Relaxed structures: Sc2In3AlN6

In Sc2In3AlN6, every Al atom was replaced by Ga or Y. Each began in the structure of Sc2In3AlN6, and the atoms and the lattice relaxed within its symmetry.

Sc2In3AlN6 (C2/m), relaxed in r2SCAN:
{"group": "C2/m", "cell": {"a": 10.545, "b": 3.205, "c": 9.021, "beta": 114.94}, "sites": [["Al", "2a", 0, 0, 0], ["In", "2c", 0, 0, 0.5], ["In", "4i", 0.1665, 0.5, 0.8366], ["N", "4i", 0.0042, 0, 0.2366], ["N", "4i", 0.1507, 0.5, 0.076], ["N", "4i", 0.17, 0.5, 0.583], ["Sc", "4i", 0.1638, 0.5, 0.326]]}

Sc2In3AlN6 (C2/m), relaxed in PBEsol:
{"group": "C2/m", "cell": {"a": 10.497, "b": 3.198, "c": 8.994, "beta": 114.86}, "sites": [["Al", "2a", 0, 0, 0], ["In", "2c", 0, 0, 0.5], ["In", "4i", 0.1666, 0.5, 0.8363], ["N", "4i", 0.0048, 0, 0.2374], ["N", "4i", 0.1503, 0.5, 0.0761], ["N", "4i", 0.171, 0.5, 0.5826], ["Sc", "4i", 0.1639, 0.5, 0.3267]]}

Sc2In3AlN6 (C2/m), relaxed in r2SCAN+D3(BJ):
{"group": "C2/m", "cell": {"a": 10.504, "b": 3.193, "c": 8.988, "beta": 114.93}, "sites": [["Al", "2a", 0, 0, 0], ["In", "2c", 0, 0, 0.5], ["In", "4i", 0.1669, 0.5, 0.8365], ["N", "4i", 0.0039, 0, 0.2367], ["N", "4i", 0.1506, 0.5, 0.076], ["N", "4i", 0.1701, 0.5, 0.5829], ["Sc", "4i", 0.1637, 0.5, 0.3263]]}

Sc2In3GaN6 (C2/m), relaxed in r2SCAN:
{"group": "C2/m", "cell": {"a": 10.594, "b": 3.223, "c": 9.077, "beta": 115.07}, "sites": [["Ga", "2a", 0, 0, 0], ["In", "2c", 0, 0, 0.5], ["In", "4i", 0.1654, 0.5, 0.8356], ["N", "4i", 0.004, 0, 0.2432], ["N", "4i", 0.1551, 0.5, 0.0778], ["N", "4i", 0.1713, 0.5, 0.5833], ["Sc", "4i", 0.1648, 0.5, 0.3279]]}

Sc2In3GaN6 (C2/m), relaxed in PBEsol:
{"group": "C2/m", "cell": {"a": 10.546, "b": 3.215, "c": 9.051, "beta": 114.99}, "sites": [["Ga", "2a", 0, 0, 0], ["In", "2c", 0, 0, 0.5], ["In", "4i", 0.1653, 0.5, 0.8353], ["N", "4i", 0.0046, 0, 0.244], ["N", "4i", 0.1547, 0.5, 0.0779], ["N", "4i", 0.1724, 0.5, 0.5829], ["Sc", "4i", 0.165, 0.5, 0.3286]]}

Sc2In3GaN6 (C2/m), relaxed in r2SCAN+D3(BJ):
{"group": "C2/m", "cell": {"a": 10.554, "b": 3.211, "c": 9.044, "beta": 115.06}, "sites": [["Ga", "2a", 0, 0, 0], ["In", "2c", 0, 0, 0.5], ["In", "4i", 0.1657, 0.5, 0.8355], ["N", "4i", 0.0038, 0, 0.2432], ["N", "4i", 0.155, 0.5, 0.0778], ["N", "4i", 0.1714, 0.5, 0.5832], ["Sc", "4i", 0.1647, 0.5, 0.3281]]}

Sc2In3YN6 (C2/m), relaxed in r2SCAN:
{"group": "C2/m", "cell": {"a": 10.725, "b": 3.313, "c": 9.295, "beta": 114.25}, "sites": [["In", "2c", 0, 0, 0.5], ["In", "4i", 0.167, 0.5, 0.8285], ["N", "4i", 0.0053, 0, 0.258], ["N", "4i", 0.171, 0.5, 0.0922], ["N", "4i", 0.1738, 0.5, 0.5808], ["Sc", "4i", 0.1691, 0.5, 0.3404], ["Y", "2a", 0, 0, 0]]}

Sc2In3YN6 (C2/m), relaxed in PBEsol:
{"group": "C2/m", "cell": {"a": 10.647, "b": 3.303, "c": 9.251, "beta": 114.08}, "sites": [["In", "2c", 0, 0, 0.5], ["In", "4i", 0.1669, 0.5, 0.8286], ["N", "4i", 0.0062, 0, 0.2577], ["N", "4i", 0.1702, 0.5, 0.0924], ["N", "4i", 0.1747, 0.5, 0.5807], ["Sc", "4i", 0.1692, 0.5, 0.3402], ["Y", "2a", 0, 0, 0]]}

Sc2In3YN6 (C2/m), relaxed in r2SCAN+D3(BJ):
{"group": "C2/m", "cell": {"a": 10.682, "b": 3.301, "c": 9.261, "beta": 114.23}, "sites": [["In", "2c", 0, 0, 0.5], ["In", "4i", 0.1668, 0.5, 0.8286], ["N", "4i", 0.0055, 0, 0.2579], ["N", "4i", 0.1711, 0.5, 0.0921], ["N", "4i", 0.1736, 0.5, 0.5808], ["Sc", "4i", 0.1692, 0.5, 0.3402], ["Y", "2a", 0, 0, 0]]}
